Orthorhombic Pb3Ge5 from first principles

Pb3Ge5 was built from Sn3Ge5 (Pmm2; itself made from Ge by substitution) by replacing Sn by Pb.

How was it computed?
The geometry is from r2SCAN (VASP, 500 eV cutoff) under symmetry constraints. Values from the machine-learned potential PET-OMat-S follow a separate relaxation.

Computing times, on virtual CPUs of a shared Intel Xeon server
Method | k-points | One run
r2SCAN (VASP) | 9×5×6 | 3.7 min on 4 CPUs
LAK (VASP) | 9×5×6 | 6.9 min on 1 CPU
PET-OMat-S | n/a | under 1 s on 1 CPU
One run is the wall time to compute the 8-atom cell from scratch, at fixed geometry with those k-points, plus any analysis of its bands, orbitals and charges, which differs between methods.

The density of states is a broadened average over interpolated bands, and can be 20% or more from the value at the Fermi level itself.

Where are the atoms?
The crystal is orthorhombic (Pmm2). Its primitive cell in extended XYZ format, in Å:
8
Lattice="4.3646 0 0 0 8.5427 0 0 0 6.3053" pbc="T T T"
Ge 0 0 0.178
Ge 2.182 0 1.509
Ge 2.182 6.487 3.007
Ge 2.182 4.271 1.781
Ge 2.182 2.056 3.007
Pb 0 6.554 4.635
Pb 0 4.271 0.164
Pb 0 1.989 4.635

What is known of its stability?
At 0 K, PET-OMat-S finds no imaginary vibration in a supercell of 32 atoms. In r2SCAN it is unstable against its elements.

What does the calculation predict?
Method | Formation energy (eV/atom) | Volume per atom (Å³) | Bulk modulus (GPa) | Density of states at E_F (states/eV per atom)
r2SCAN | 0.212 | 29.39 | n/a | 0.17
PET-OMat-S | 0.222 | 30.76 | 39 | n/a

It has no band gap in r2SCAN, and the states at the Fermi level are mainly Pb p and Ge p.